Relaxed structures: Ga5P2As2Sb

In Ga5P2As2Sb, every Ga atom was replaced by B, Al or In. Each began in the structure of Ga5P2As2Sb, and the atoms and the lattice relaxed within its symmetry.

Ga5P2As2Sb (R3m), relaxed in r2SCAN (VASP):
{"group": "R3m", "cell": {"a": 4.012, "c": 49.248}, "sites": [["As", "3a", 0, 0, 0.0498], ["As", "3a", 0, 0, 0.6501], ["Ga", "3a", 0, 0, 0], ["Ga", "3a", 0, 0, 0.2044], ["Ga", "3a", 0, 0, 0.3998], ["Ga", "3a", 0, 0, 0.6002], ["Ga", "3a", 0, 0, 0.796], ["P", "3a", 0, 0, 0.2521], ["P", "3a", 0, 0, 0.4478], ["Sb", "3a", 0, 0, 0.8497]]}

Ga5P2As2Sb (R3m), relaxed in PBEsol (VASP):
{"group": "R3m", "cell": {"a": 4.004, "c": 49.155}, "sites": [["As", "3a", 0, 0, 0.3499], ["As", "3a", 0, 0, 0.9501], ["Ga", "3a", 0, 0, 0.2042], ["Ga", "3a", 0, 0, 0.3999], ["Ga", "3a", 0, 0, 0.6001], ["Ga", "3a", 0, 0, 0.7955], ["Ga", "3a", 0, 0, 0.9999], ["P", "3a", 0, 0, 0.5521], ["P", "3a", 0, 0, 0.7478], ["Sb", "3a", 0, 0, 0.1505]]}

Ga5P2As2Sb (R3m), relaxed in LDA (SIESTA):
{"group": "R3m", "cell": {"a": 3.994, "c": 48.992}, "sites": [["As", "3a", 0, 0, 0.3499], ["As", "3a", 0, 0, 0.9501], ["Ga", "3a", 0, 0, 0.204], ["Ga", "3a", 0, 0, 0.3999], ["Ga", "3a", 0, 0, 0.6001], ["Ga", "3a", 0, 0, 0.7956], ["Ga", "3a", 0, 0, 0], ["P", "3a", 0, 0, 0.552], ["P", "3a", 0, 0, 0.7479], ["Sb", "3a", 0, 0, 0.1504]]}

B5P2As2Sb (R3m), relaxed in PBEsol (VASP):
{"group": "R3m", "cell": {"a": 3.373, "c": 41.436}, "sites": [["As", "3a", 0, 0, 0.05], ["As", "3a", 0, 0, 0.6501], ["B", "3a", 0, 0, 0.0001], ["B", "3a", 0, 0, 0.2055], ["B", "3a", 0, 0, 0.4002], ["B", "3a", 0, 0, 0.5999], ["B", "3a", 0, 0, 0.7951], ["P", "3a", 0, 0, 0.2517], ["P", "3a", 0, 0, 0.4473], ["Sb", "3a", 0, 0, 0.8503]]}

B5P2As2Sb (R3m), relaxed in LDA (SIESTA):
{"group": "R3m", "cell": {"a": 3.369, "c": 41.351}, "sites": [["As", "3a", 0, 0, 0.3499], ["As", "3a", 0, 0, 0.95], ["B", "3a", 0, 0, 0.2047], ["B", "3a", 0, 0, 0.4002], ["B", "3a", 0, 0, 0.5998], ["B", "3a", 0, 0, 0.7948], ["B", "3a", 0, 0, 0.9999], ["P", "3a", 0, 0, 0.5526], ["P", "3a", 0, 0, 0.7483], ["Sb", "3a", 0, 0, 0.1497]]}

Al5P2As2Sb (R3m), relaxed in LDA (SIESTA):
{"group": "R3m", "cell": {"a": 4.008, "c": 49.2}, "sites": [["Al", "3a", 0, 0, 0], ["Al", "3a", 0, 0, 0.2046], ["Al", "3a", 0, 0, 0.3998], ["Al", "3a", 0, 0, 0.6003], ["Al", "3a", 0, 0, 0.7957], ["As", "3a", 0, 0, 0.0498], ["As", "3a", 0, 0, 0.6501], ["P", "3a", 0, 0, 0.2525], ["P", "3a", 0, 0, 0.4479], ["Sb", "3a", 0, 0, 0.8493]]}

In5P2As2Sb (R3m), relaxed in r2SCAN (VASP):
{"group": "R3m", "cell": {"a": 4.322, "c": 53.096}, "sites": [["As", "3a", 0, 0, 0.0498], ["As", "3a", 0, 0, 0.6501], ["In", "3a", 0, 0, 0], ["In", "3a", 0, 0, 0.2042], ["In", "3a", 0, 0, 0.3997], ["In", "3a", 0, 0, 0.6003], ["In", "3a", 0, 0, 0.7961], ["P", "3a", 0, 0, 0.2522], ["P", "3a", 0, 0, 0.4481], ["Sb", "3a", 0, 0, 0.8494]]}

In5P2As2Sb (R3m), relaxed in PBEsol (VASP):
{"group": "R3m", "cell": {"a": 4.303, "c": 52.895}, "sites": [["As", "3a", 0, 0, 0.3499], ["As", "3a", 0, 0, 0.9502], ["In", "3a", 0, 0, 0.2039], ["In", "3a", 0, 0, 0.3998], ["In", "3a", 0, 0, 0.6002], ["In", "3a", 0, 0, 0.7957], ["In", "3a", 0, 0, 0], ["P", "3a", 0, 0, 0.5519], ["P", "3a", 0, 0, 0.7477], ["Sb", "3a", 0, 0, 0.1507]]}

In5P2As2Sb (R3m), relaxed in LDA (SIESTA):
{"group": "R3m", "cell": {"a": 4.285, "c": 52.657}, "sites": [["As", "3a", 0, 0, 0.3499], ["As", "3a", 0, 0, 0.9502], ["In", "3a", 0, 0, 0.2038], ["In", "3a", 0, 0, 0.3998], ["In", "3a", 0, 0, 0.6002], ["In", "3a", 0, 0, 0.7958], ["In", "3a", 0, 0, 0], ["P", "3a", 0, 0, 0.5518], ["P", "3a", 0, 0, 0.7478], ["Sb", "3a", 0, 0, 0.1507]]}

Al5P2As2Sb (R3m), held on the lattice of Ga5P2As2Sb, relaxed in r2SCAN (VASP):
{"group": "R3m", "cell": {"a": 4.012, "c": 49.251}, "sites": [["Al", "3a", 0, 0, 0], ["Al", "3a", 0, 0, 0.2047], ["Al", "3a", 0, 0, 0.3996], ["Al", "3a", 0, 0, 0.6004], ["Al", "3a", 0, 0, 0.7955], ["As", "3a", 0, 0, 0.0498], ["As", "3a", 0, 0, 0.6502], ["P", "3a", 0, 0, 0.2526], ["P", "3a", 0, 0, 0.4477], ["Sb", "3a", 0, 0, 0.8492]]}

Al5P2As2Sb (R3m), held on the lattice of Ga5P2As2Sb, relaxed in PBEsol (VASP):
{"group": "R3m", "cell": {"a": 4.004, "c": 49.155}, "sites": [["Al", "3a", 0, 0, 0.2045], ["Al", "3a", 0, 0, 0.3997], ["Al", "3a", 0, 0, 0.6003], ["Al", "3a", 0, 0, 0.7952], ["Al", "3a", 0, 0, 0], ["As", "3a", 0, 0, 0.3498], ["As", "3a", 0, 0, 0.9502], ["P", "3a", 0, 0, 0.5522], ["P", "3a", 0, 0, 0.7473], ["Sb", "3a", 0, 0, 0.1509]]}

Al5P2As2Sb (R3m), held on the lattice of Ga5P2As2Sb, relaxed in LDA (SIESTA):
{"group": "R3m", "cell": {"a": 3.994, "c": 48.992}, "sites": [["Al", "3a", 0, 0, 0], ["Al", "3a", 0, 0, 0.2046], ["Al", "3a", 0, 0, 0.3997], ["Al", "3a", 0, 0, 0.6003], ["Al", "3a", 0, 0, 0.7956], ["As", "3a", 0, 0, 0.0499], ["As", "3a", 0, 0, 0.6502], ["P", "3a", 0, 0, 0.2526], ["P", "3a", 0, 0, 0.4479], ["Sb", "3a", 0, 0, 0.8492]]}
